Crystal record: Mg2ZrTiO6 (Amm2)

This crystal was derived from Pb2ZrTiO6 (Amm2; itself made from PbTiO3 by substitution) by replacing Pb by Mg.

PBE: plane-wave DFT (VASP), gave the structure
SevenNet-l3i5: machine-learned potential, relaxed for itself
rSCAN: meta-GGA DFT (VASP), at the PBE geometry

Computing times, on virtual CPUs of a shared server
Method | k-points | One run
PBE (VASP) | 7×4×4 | 2 min on 1 CPU
rSCAN (VASP) | 7×4×4 | 2.6 min on 2 CPUs
SevenNet-l3i5 | n/a | under 1 s on 1 CPU
One run is the wall time to compute the 10-atom cell from scratch, at fixed geometry with those k-points, plus any analysis of its bands, orbitals and charges, which differs between methods.

A machine-learned potential finds that this structure, once disturbed, distorts and gains at least 198 meV per atom.

The crystal is orthorhombic (Amm2). Its primitive cell in JSON:
{"lattice_angstrom": [[-3.8003, 0.0, 0.0], [0.0, -3.8164, 4.7903], [0.0, 3.8164, 4.7903]], "species": ["O", "O", "O", "O", "O", "O", "Ti", "Zr", "Mg", "Mg"], "fractional": [[0.5, 0.7136, 0.2277], [0.0, 0.4807, 0.4807], [0.5, 0.7202, 0.7202], [0.5, 0.2277, 0.7136], [0.0, 0.958, 0.958], [0.5, 0.2412, 0.2412], [0.5, 0.5415, 0.5415], [0.5, 0.043, 0.043], [0.0, 0.6184, 0.1459], [0.0, 0.1459, 0.6184]]}

Method | Band gap (eV) | Formation energy (eV/atom) | Volume per atom (Å³) | Harmonic-mean electron mass (m_e)
PBE | 3.05 | −2.787 | 13.90 | 0.525
SevenNet-l3i5 | n/a | −2.733 | 14.04 | n/a
rSCAN | 3.52 | n/a | n/a | 0.523

In PBE the gap is nearly direct; the valence edge is mainly O p; the conduction edge is mainly Mg s and O s.

At 0 K, PBE finds it unstable, with imaginary vibration at the zone centre (down to 103i cm⁻¹).